Relaxed structures: TaFePt14

One point defect at a time was put into TaFePt14: Pt vacancy (site 1 of 5); O interstitial; C interstitial. The perfect cell has 32 atoms. Its lattice was held, and the atoms relaxed.

TaFePt14 (P4/mmm), spin-polarized, relaxed in PBEsol:
{"group": "P4/mmm", "cell": {"a": 5.517, "c": 7.866}, "sites": [["Fe", "1c", 0.5, 0.5, 0], ["Pt", "1b", 0, 0, 0.5], ["Pt", "1d", 0.5, 0.5, 0.5], ["Pt", "2e", 0, 0.5, 0.5], ["Pt", "2f", 0, 0.5, 0], ["Pt", "8r", 0.2508, 0.2508, 0.2424], ["Ta", "1a", 0, 0, 0]]}

A neutral Pt vacancy (site 1 of 5) in TaFePt14 (P4/mmm), 32-atom cell, spin-polarized, relaxed in PBEsol:
{"group": "I4/mmm", "cell": {"a": 7.803, "c": 15.733}, "sites": [["Fe", "4d", 0, 0.5, 0.25], ["Pt", "2b", 0, 0, 0.5], ["Pt", "4c", 0, 0.5, 0], ["Pt", "8f", 0.25, 0.25, 0.25], ["Pt", "8h", 0.2485, 0.2485, 0], ["Pt", "16n", 0, 0.2468, 0.1262], ["Pt", "16n", 0, 0.2525, 0.3715], ["Ta", "4e", 0, 0, 0.2489]]}

A neutral Pt vacancy (site 1 of 5) in TaFePt14 (P4/mmm), 32-atom cell, spin-polarized, relaxed in r2SCAN:
{"group": "I4/mmm", "cell": {"a": 7.84, "c": 15.87}, "sites": [["Fe", "4d", 0, 0.5, 0.25], ["Pt", "2b", 0, 0, 0.5], ["Pt", "4c", 0, 0.5, 0], ["Pt", "8f", 0.25, 0.25, 0.25], ["Pt", "8h", 0.249, 0.249, 0], ["Pt", "16n", 0, 0.2465, 0.1264], ["Pt", "16n", 0, 0.2526, 0.3709], ["Ta", "4e", 0, 0, 0.2487]]}

A neutral O interstitial in TaFePt14 (P4/mmm), 32-atom cell, spin-polarized, relaxed in PBEsol:
{"group": "I4mm", "cell": {"a": 7.803, "c": 15.733}, "sites": [["Fe", "4b", 0, 0.5, 0.0002], ["O", "2a", 0, 0, 0.4002], ["Pt", "2a", 0, 0, 0.2395], ["Pt", "2a", 0, 0, 0.7475], ["Pt", "4b", 0, 0.5, 0.2495], ["Pt", "8c", 0.248, 0.248, 0.2493], ["Pt", "8c", 0.2481, 0.2481, 0.4986], ["Pt", "8d", 0, 0.2435, 0.8779], ["Pt", "8d", 0, 0.2505, 0.1184], ["Pt", "8d", 0, 0.2579, 0.6231], ["Pt", "8d", 0, 0.2714, 0.3747], ["Ta", "2a", 0, 0, 0.5214], ["Ta", "2a", 0, 0, 0.9989]]}

A neutral O interstitial in TaFePt14 (P4/mmm), 32-atom cell, spin-polarized, relaxed in r2SCAN:
{"group": "I4mm", "cell": {"a": 7.84, "c": 15.87}, "sites": [["Fe", "4b", 0, 0.5, 0.4994], ["O", "2a", 0, 0, 0.4052], ["Pt", "2a", 0, 0, 0.2403], ["Pt", "2a", 0, 0, 0.7469], ["Pt", "4b", 0, 0.5, 0.25], ["Pt", "8c", 0.2477, 0.2477, 0.4982], ["Pt", "8c", 0.2483, 0.2483, 0.249], ["Pt", "8d", 0, 0.243, 0.8784], ["Pt", "8d", 0, 0.2491, 0.1179], ["Pt", "8d", 0, 0.2599, 0.6229], ["Pt", "8d", 0, 0.2709, 0.3737], ["Ta", "2a", 0, 0, 0.5249], ["Ta", "2a", 0, 0, 0.9984]]}

A neutral C interstitial in TaFePt14 (P4/mmm), 32-atom cell, spin-polarized, relaxed in PBEsol:
{"group": "Imm2", "cell": {"a": 7.803, "b": 15.733, "c": 7.803}, "sites": [["C", "2b", 0, 0.5, 0.7512], ["Fe", "4d", 0, 0.2495, 0.4978], ["Pt", "2a", 0, 0, 0.5043], ["Pt", "2a", 0, 0, 0.9966], ["Pt", "2b", 0, 0.5, 0.0094], ["Pt", "2b", 0, 0.5, 0.4913], ["Pt", "4c", 0.2392, 0, 0.251], ["Pt", "4c", 0.2479, 0, 0.7501], ["Pt", "4d", 0, 0.1295, 0.7485], ["Pt", "4d", 0, 0.1296, 0.2519], ["Pt", "4d", 0, 0.3671, 0.7456], ["Pt", "4d", 0, 0.3697, 0.2522], ["Pt", "8e", 0.2474, 0.1299, 0.9979], ["Pt", "8e", 0.248, 0.1302, 0.5017], ["Pt", "8e", 0.2492, 0.2501, 0.25], ["Ta", "4d", 0, 0.2499, 0.0018]]}

A neutral C interstitial in TaFePt14 (P4/mmm), 32-atom cell, spin-polarized, relaxed in r2SCAN:
{"group": "Imm2", "cell": {"a": 7.84, "b": 15.87, "c": 7.84}, "sites": [["C", "2b", 0, 0.5, 0.7516], ["Fe", "4d", 0, 0.2493, 0.4976], ["Pt", "2a", 0, 0, 0.5045], ["Pt", "2a", 0, 0, 0.9965], ["Pt", "2b", 0, 0.5, 0.0092], ["Pt", "2b", 0, 0.5, 0.4916], ["Pt", "4c", 0.2393, 0, 0.251], ["Pt", "4c", 0.2481, 0, 0.7502], ["Pt", "4d", 0, 0.1298, 0.7488], ["Pt", "4d", 0, 0.1298, 0.2516], ["Pt", "4d", 0, 0.3669, 0.746], ["Pt", "4d", 0, 0.3693, 0.2519], ["Pt", "8e", 0.247, 0.1304, 0.9978], ["Pt", "8e", 0.2482, 0.1307, 0.5018], ["Pt", "8e", 0.2494, 0.2501, 0.2498], ["Ta", "4d", 0, 0.2498, 0.002]]}
